Relaxed structures: PdNiBi2

Films of PdNiBi2 with (10-10) faces were cut to different thicknesses. Each has the bulk's composition, and bare surfaces. The in-plane lattice was held at the bulk's, and all atoms relaxed.

The (10-10) surface of PdNiBi2 (P-3m1), 3.7 Å film, relaxed in PBE (GPAW):
4
Lattice="4.2404 0 0 0 5.5264 0 0 0 15.4543" pbc="T T F"
Bi 0 1.24 6.674
Ni 2.12 0 7.727
Pd 2.12 2.763 7.727
Bi 0 4.286 8.78

The (10-10) surface of PdNiBi2 (P-3m1), 7.4 Å film, relaxed in PBE (GPAW):
8
Lattice="4.2404 0 0 0 5.5264 0 0 0 19.1357" pbc="T T F"
Bi 0 1.216 6.626
Pd 2.12 2.773 7.72
Ni 2.12 0.084 7.846
Bi 0 4.227 8.814
Bi 2.12 1.299 10.322
Ni 0 5.443 11.29
Pd 0 2.754 11.415
Bi 2.12 4.311 12.51

The (10-10) surface of PdNiBi2 (P-3m1), 11.0 Å film, relaxed in PBE (GPAW):
12
Lattice="4.2404 0 0 0 5.5264 0 0 0 22.8171" pbc="T T F"
Bi 0 1.187 6.667
Pd 2.12 2.749 7.752
Ni 2.12 0.048 7.857
Bi 0 4.213 8.863
Bi 2.12 1.286 10.236
Ni 0 0 11.409
Pd 0 2.763 11.409
Bi 2.12 4.24 12.581
Bi 0 1.313 13.954
Ni 2.12 5.479 14.96
Pd 2.12 2.777 15.066
Bi 0 4.339 16.15

The (10-10) surface of PdNiBi2 (P-3m1), 14.7 Å film, relaxed in PBE (GPAW):
16
Lattice="4.2404 0 0 0 5.5264 0 0 0 26.4985" pbc="T T F"
Bi 0 1.216 6.679
Pd 2.12 2.765 7.772
Ni 2.12 0.042 7.864
Bi 0 4.229 8.895
Bi 2.12 1.293 10.235
Pd 0 2.775 11.429
Ni 0 5.525 11.416
Bi 2.12 4.256 12.641
Bi 0 1.27 13.857
Ni 2.12 0.001 15.083
Pd 2.12 2.752 15.07
Bi 0 4.233 16.264
Bi 2.12 1.297 17.603
Ni 0 5.484 18.634
Pd 0 2.761 18.726
Bi 2.12 4.31 19.82
